Computed properties of SnHgSeTe (Pmc21)

SnHgSeTe was modelled from SnGeSeTe (Pmc21; itself made from GeSe by substitution) by replacing Ge by Hg.

How was it computed?
Our DFT code relaxed the cell in rVV10, with our DFT code's soft PAW datasets, plane waves to 420 eV, Gaussian smearing of 0.1 eV. A copy was also relaxed with r2SCAN+rVV10 (our DFT code) and SCAN+rVV10 (VASP).

Computing times, on virtual CPUs of a shared AMD EPYC server
Method | k-points | One run
rVV10 (our DFT code) | 8×7×3 | 84 s on 1 CPU
r2SCAN+rVV10 (our DFT code) | 8×7×3 | 62 s on 1 CPU
SCAN+rVV10 (VASP) | 8×7×3 | not given
HSE06 (our DFT code) | 5×4×2 | 97 s on 2 CPUs
HSEsol (VASP) | 5×4×2 | not given
One run is the wall time to compute the 8-atom cell from scratch, at fixed geometry with those k-points, plus any analysis of its bands, orbitals and charges, which differs between methods.

An atom moved by 1.2 Å as the cell relaxed, so its bonds may not be those that it was built with. A machine-learned potential finds that this structure, once disturbed, distorts and gains at least 8 meV per atom. SCAN+rVV10 is the meta-GGA SCAN with nonlocal correlation for dispersion forces. The density of states is a broadened average over interpolated bands, and can be 20% or more from the value at the Fermi level itself. The geometry comes from the rVV10 functional, which tends to make lattice constants too large, by up to about 3%.

Where are the atoms?
The crystal is orthorhombic (Pmc21). Its primitive cell in POSCAR format:
SnHgSeTe
1.0
4.4274 0 0
0 4.4213 0
0 0 12.1114
Hg Se Sn Te
2 2 2 2
Direct
0 0.0796 0.1232
0 0.9204 0.6232
0.5 0.519 0.1342
0.5 0.481 0.6342
0.5 0.4938 0.8644
0.5 0.5062 0.3644
0 0.002 0.8782
0 0.998 0.3782

What does the calculation predict?
Property | Method and value
Formation energy (eV/atom) | rVV10 gives −0.177, r2SCAN+rVV10 gives −0.211, SCAN+rVV10 gives −0.155
Volume per atom (Å³) | rVV10 gives 29.63, r2SCAN+rVV10 gives 27.87, SCAN+rVV10 gives 27.83
Bulk modulus (GPa) | r2SCAN+rVV10 gives 32
Density of states at E_F (states/eV per atom) | rVV10 gives 0.32, r2SCAN+rVV10 gives 0.24, SCAN+rVV10 gives 0.27
Shear modulus (GPa) | r2SCAN+rVV10 gives 15

It has no band gap in rVV10.

What is known of its stability?
At 0 K, rVV10 finds a vibration that is very soft or unstable.